Relaxed structures: HfAgZn

One point defect at a time was put into HfAgZn: Hf vacancy; Ag-on-Hf antisite; Hf interstitial. The perfect cell has 24 atoms. Its lattice was held, and the atoms relaxed.

HfAgZn (P4/nmm), relaxed in PBEsol (VASP):
{"group": "P4/nmm", "origin": 2, "cell": {"a": 3.11, "c": 10.721}, "sites": [["Ag", "2c", 0.25, 0.25, 0.4152], ["Hf", "2c", 0.25, 0.25, 0.0993], ["Zn", "2c", 0.25, 0.25, 0.724]]}

A neutral Hf vacancy in HfAgZn (P4/nmm), 24-atom cell, relaxed in r2SCAN (VASP):
{"group": "I4mm", "cell": {"a": 6.291, "c": 21.502}, "sites": [["Ag", "2a", 0, 0, 0.2156], ["Ag", "2a", 0, 0, 0.6982], ["Ag", "4b", 0, 0.5, 0.2036], ["Ag", "8c", 0.2416, 0.2416, 0.7932], ["Hf", "2a", 0, 0, 0.5543], ["Hf", "4b", 0, 0.5, 0.0507], ["Hf", "8c", 0.2456, 0.2456, 0.4539], ["Zn", "2a", 0, 0, 0.3621], ["Zn", "2a", 0, 0, 0.8685], ["Zn", "4b", 0, 0.5, 0.365], ["Zn", "8c", 0.2221, 0.2221, 0.1313]]}

A neutral Hf vacancy in HfAgZn (P4/nmm), 24-atom cell, relaxed in PBEsol (VASP):
{"group": "I4mm", "cell": {"a": 6.219, "c": 21.442}, "sites": [["Ag", "2a", 0, 0, 0.216], ["Ag", "2a", 0, 0, 0.698], ["Ag", "4b", 0, 0.5, 0.2044], ["Ag", "8c", 0.241, 0.241, 0.7926], ["Hf", "2a", 0, 0, 0.554], ["Hf", "4b", 0, 0.5, 0.0505], ["Hf", "8c", 0.2458, 0.2458, 0.4538], ["Zn", "2a", 0, 0, 0.3615], ["Zn", "2a", 0, 0, 0.8682], ["Zn", "4b", 0, 0.5, 0.3645], ["Zn", "8c", 0.2237, 0.2237, 0.1322]]}

A neutral Ag-on-Hf antisite in HfAgZn (P4/nmm), 24-atom cell, relaxed in r2SCAN (VASP):
{"group": "I4mm", "cell": {"a": 6.291, "c": 21.502}, "sites": [["Ag", "2a", 0, 0, 0.0467], ["Ag", "2a", 0, 0, 0.2131], ["Ag", "2a", 0, 0, 0.7008], ["Ag", "4b", 0, 0.5, 0.2053], ["Ag", "8c", 0.244, 0.244, 0.7927], ["Hf", "2a", 0, 0, 0.5524], ["Hf", "4b", 0, 0.5, 0.0509], ["Hf", "8c", 0.2461, 0.2461, 0.4523], ["Zn", "2a", 0, 0, 0.362], ["Zn", "2a", 0, 0, 0.8662], ["Zn", "4b", 0, 0.5, 0.3639], ["Zn", "8c", 0.2338, 0.2338, 0.1347]]}

A neutral Ag-on-Hf antisite in HfAgZn (P4/nmm), 24-atom cell, relaxed in PBEsol (VASP):
{"group": "I4mm", "cell": {"a": 6.219, "c": 21.442}, "sites": [["Ag", "2a", 0, 0, 0.0473], ["Ag", "2a", 0, 0, 0.2142], ["Ag", "2a", 0, 0, 0.7002], ["Ag", "4b", 0, 0.5, 0.2059], ["Ag", "8c", 0.2427, 0.2427, 0.7922], ["Hf", "2a", 0, 0, 0.5523], ["Hf", "4b", 0, 0.5, 0.0509], ["Hf", "8c", 0.246, 0.246, 0.4521], ["Zn", "2a", 0, 0, 0.3609], ["Zn", "2a", 0, 0, 0.8664], ["Zn", "4b", 0, 0.5, 0.3633], ["Zn", "8c", 0.2336, 0.2336, 0.1353]]}

A neutral Hf interstitial in HfAgZn (P4/nmm), 24-atom cell, relaxed in r2SCAN (VASP):
25
Lattice="0 6.2905 0 -6.2905 0 0 3.1453 3.1453 10.7512" pbc="T T T"
Hf -4.811 3.041 1.143
Hf -1.696 3.115 1.105
Hf -4.738 6.21 1.145
Hf -1.591 6.25 1.244
Zn -3.127 1.62 2.983
Zn -0.374 1.789 2.956
Zn -0.117 4.445 3.002
Zn -3.265 4.547 2.962
Ag -5.091 6.455 3.923
Ag -1.655 6.162 4.301
Ag -4.865 2.854 4.485
Ag -1.803 3.135 4.78
Ag -3.842 4.984 5.539
Ag -0.047 7.589 6.144
Ag -0.181 4.773 6.29
Ag -3.084 7.507 6.34
Zn -2.464 4.709 7.403
Hf 1.58 3.07 7.624
Zn -1.384 2.737 7.927
Zn 1.524 6.198 7.977
Zn -1.31 6.552 8.141
Hf -0.1 4.606 9.756
Hf -3.146 7.832 9.831
Hf -3.308 4.575 9.906
Hf 0.144 7.91 9.891

A neutral Hf interstitial in HfAgZn (P4/nmm), 24-atom cell, relaxed in PBEsol (VASP):
25
Lattice="0 6.2194 0 -6.2194 0 0 3.1097 3.1097 10.7208" pbc="T T T"
Hf -4.762 3.016 1.142
Hf -1.683 3.089 1.097
Hf -4.698 6.133 1.153
Hf -1.587 6.165 1.247
Zn -0.36 1.746 2.934
Zn -3.095 1.605 2.969
Zn -0.139 4.392 3.014
Zn -3.224 4.488 2.973
Ag -5.012 6.36 3.932
Ag -1.642 6.108 4.298
Ag -4.813 2.825 4.453
Ag -1.777 3.072 4.766
Ag -3.772 4.894 5.543
Ag -0.02 7.509 6.1
Ag -0.189 4.711 6.253
Ag -3.064 7.416 6.322
Zn -2.448 4.712 7.442
Hf 1.56 3.04 7.617
Zn -1.372 2.72 7.852
Zn 1.495 6.121 7.948
Zn -1.228 6.511 8.088
Hf -0.127 4.56 9.724
Hf -3.098 7.735 9.781
Hf -3.289 4.513 9.9
Hf 0.144 7.838 9.866
